Relaxed structures: GeSi5N8

One point defect at a time was put into GeSi5N8: Si vacancy (site 1 of 2); Li interstitial. The perfect cell has 28 atoms. Its lattice was held, and the atoms relaxed.

A neutral Li interstitial in GeSi5N8 (I-4), 28-atom cell, relaxed in PBE (VASP):
29
Lattice="0 6.5359 0 6.5359 0 0 0 0 -6.5848" pbc="T T T"
N 3.495 1.43 -5.964
N 3.045 5.045 -5.92
Li 1.571 1.696 -5.815
Si 4.926 2.47 -5.752
Si 1.608 4.067 -5.766
N 0.211 5.009 -5.504
N 6.292 1.466 -5.418
Si 3.286 6.496 -4.94
N 1.72 2.982 -4.373
N 4.784 3.479 -4.36
Si 5.771 4.866 -4.09
N 1.823 0.211 -3.932
Si 0.697 1.604 -3.94
N 4.713 6.274 -3.929
Ge 3.263 3.276 -3.383
N 0.221 4.691 -2.62
Si 4.875 0.725 -2.493
N 6.303 1.773 -2.527
Si 1.673 5.72 -2.482
N 3.554 1.806 -2.368
N 3.021 4.673 -2.254
Si 0.004 3.256 -1.585
N 1.679 0.184 -1.085
N 4.864 6.305 -1.074
Si 2.658 1.569 -0.979
Si 3.993 4.859 -0.825
N 1.487 2.987 -0.618
N 5.085 3.466 -0.614
Ge 6.491 6.493 -0.076
